Relaxed structures: K2PtC2

In K2PtC2, every K atom was replaced by Na, Rb or Cs. Each began in the structure of K2PtC2, and the atoms and the lattice relaxed within its symmetry.

K2PtC2 (P-3m1), relaxed in optB88-vdW (CP2K):
{"group": "P-3m1", "cell": {"a": 5.119, "c": 5.241}, "sites": [["C", "2c", 0, 0, 0.1215], ["K", "2d", "1/3", "2/3", 0.7782], ["Pt", "1b", 0, 0, 0.5]]}

Na2PtC2 (P-3m1), relaxed in PBEsol (VASP):
{"group": "P-3m1", "cell": {"a": 4.504, "c": 5.17}, "sites": [["C", "2c", 0, 0, 0.1234], ["Na", "2d", "1/3", "2/3", 0.7706], ["Pt", "1b", 0, 0, 0.5]]}

Na2PtC2 (P-3m1), relaxed in r2SCAN (GPAW):
{"group": "P-3m1", "cell": {"a": 4.494, "c": 5.185}, "sites": [["C", "2c", 0, 0, 0.1221], ["Na", "2d", "1/3", "2/3", 0.7723], ["Pt", "1b", 0, 0, 0.5]]}

Na2PtC2 (P-3m1), relaxed in optB88-vdW (CP2K):
{"group": "P-3m1", "cell": {"a": 4.516, "c": 5.227}, "sites": [["C", "2c", 0, 0, 0.1218], ["Na", "2d", "1/3", "2/3", 0.7835], ["Pt", "1b", 0, 0, 0.5]]}

Rb2PtC2 (P-3m1), relaxed in optB88-vdW (CP2K):
{"group": "P-3m1", "cell": {"a": 5.404, "c": 5.246}, "sites": [["C", "2c", 0, 0, 0.1215], ["Pt", "1b", 0, 0, 0.5], ["Rb", "2d", "1/3", "2/3", 0.7814]]}

Cs2PtC2 (P-3m1), relaxed in optB88-vdW (CP2K):
{"group": "P-3m1", "cell": {"a": 5.722, "c": 5.254}, "sites": [["C", "2c", 0, 0, 0.1213], ["Cs", "2d", "1/3", "2/3", 0.779], ["Pt", "1b", 0, 0, 0.5]]}

Rb2PtC2 (P-3m1), held on the lattice of K2PtC2, relaxed in PBEsol (VASP):
{"group": "P-3m1", "cell": {"a": 5.11, "c": 5.183}, "sites": [["C", "2c", 0, 0, 0.1227], ["Pt", "1b", 0, 0, 0.5], ["Rb", "2d", "1/3", "2/3", 0.7812]]}

Rb2PtC2 (P-3m1), held on the lattice of K2PtC2, relaxed in LDA (GPAW):
{"group": "P-3m1", "cell": {"a": 4.975, "c": 5.139}, "sites": [["C", "2c", 0, 0, 0.1228], ["Pt", "1b", 0, 0, 0.5], ["Rb", "2d", "1/3", "2/3", 0.785]]}

Rb2PtC2 (P-3m1), held on the lattice of K2PtC2, relaxed in optB88-vdW (CP2K):
{"group": "P-3m1", "cell": {"a": 5.119, "c": 5.241}, "sites": [["C", "2c", 0, 0, 0.121], ["Pt", "1b", 0, 0, 0.5], ["Rb", "2d", "1/3", "2/3", 0.7874]]}
